Hexagonal InVS2Se2 from first principles

The starting structure is that of WSe2 (P6_3/mmc), with W replaced by equal parts of In and V and half of the Se replaced by S in one ordered arrangement.

Structure relaxed by PBE+D3(BJ) in the program VASP.

Computing times, on virtual CPUs of a shared server
Method | k-points | One run
PBE+D3(BJ) (VASP) | 12×12×3 | 3.4 min on 2 CPUs
One run is the wall time to compute the 6-atom cell from scratch, at fixed geometry with those k-points, plus any analysis of its bands, orbitals and charges, which differs between methods.

A machine-learned potential finds that this structure, once disturbed, distorts and gains at least 57 meV per atom. The density of states is a broadened average over interpolated bands, and can be 20% or more from the value at the Fermi level itself. The formation energy's elemental references include the S8 molecule. The spins were started parallel, and another order may lie lower.

The crystal is hexagonal (P-6m2). Its primitive cell in extended XYZ format, in Å:
6
Lattice="3.3586 0 0 -1.6793 2.9087 0 0 0 12.3086" pbc="T T T"
S 1.679 0.97 1.418
S 1.679 0.97 10.89
V 0 1.939 0
Se 0 1.939 8.066
Se 0 1.939 4.242
In 1.679 0.97 6.154

Formation energy (eV/atom): PBE+D3(BJ) gives −0.405
Spin moment per atom (μB): PBE+D3(BJ) gives 0.10
Volume per atom (Å³): PBE+D3(BJ) gives 20.04
Density of states at E_F (states/eV per atom): PBE+D3(BJ) gives 0.64

It has no band gap in PBE+D3(BJ), and the states at the Fermi level are mainly V d and Se p.